Crystal record: Mn4GaAlC2 (P-6m2)

This crystal was built from Ti4GaAlC2 (P-6m2; itself made from Ti2AlC by substitution) by replacing Ti by Mn.

Method
VASP relaxed the cell in PBEsol, with PBE PAW potentials (C, Al, Mn_pv, Ga_d), a 520 eV cutoff, Gaussian smearing of 0.1 eV. A copy was also relaxed with the machine-learned potential SevenNet-0.

Computing times, on virtual CPUs of a shared server
Method | k-points | One run
PBEsol (VASP) | 13×13×3 | 3.4 min on 2 CPUs
SevenNet-0 | n/a | under 1 s on 1 CPU
One run is the wall time to compute the 8-atom cell from scratch, at fixed geometry with those k-points, plus any analysis of its bands, orbitals and charges, which differs between methods.

The density of states is a broadened average over interpolated bands, and can be 20% or more from the value at the Fermi level itself. The formation energy's elemental references include diamond-cubic C and antiferromagnetic fcc Mn. Bulk Mn4GaAlC2 was computed with parallel spins. At its relaxed geometry under PBEsol, one antiparallel start ends about 125 meV per magnetic atom higher, and no other order was tried.

Structure
The crystal is hexagonal, P-6m2 (No. 187), with a = 2.839 Å, c = 12.182 Å. Its sites are C 2h (1/3, 2/3, 0.2487); Al 1f (2/3, 1/3, 1/2); Mn 2i (2/3, 1/3, 0.1637), 2g (0, 0, 0.3338); Ga 1a (0, 0, 0).

Properties
Property | Method and value
Formation energy (eV/atom) | PBEsol gives −0.231, SevenNet-0 gives −0.182
Spin moment per atom (μB) | PBEsol gives 0.79
Volume per atom (Å³) | PBEsol gives 10.63, SevenNet-0 gives 11.15
Bulk modulus (GPa) | SevenNet-0 gives 169
Density of states at E_F (states/eV per atom) | PBEsol gives 0.63

It has no band gap in PBEsol, and the states at the Fermi level are mainly Mn d. In GPAW, PBEsol gives a formation energy of −0.190 eV/atom.

Stability
At 0 K, SevenNet-0 finds it unstable, with imaginary vibration in a supercell of 32 atoms (down to 55i cm⁻¹).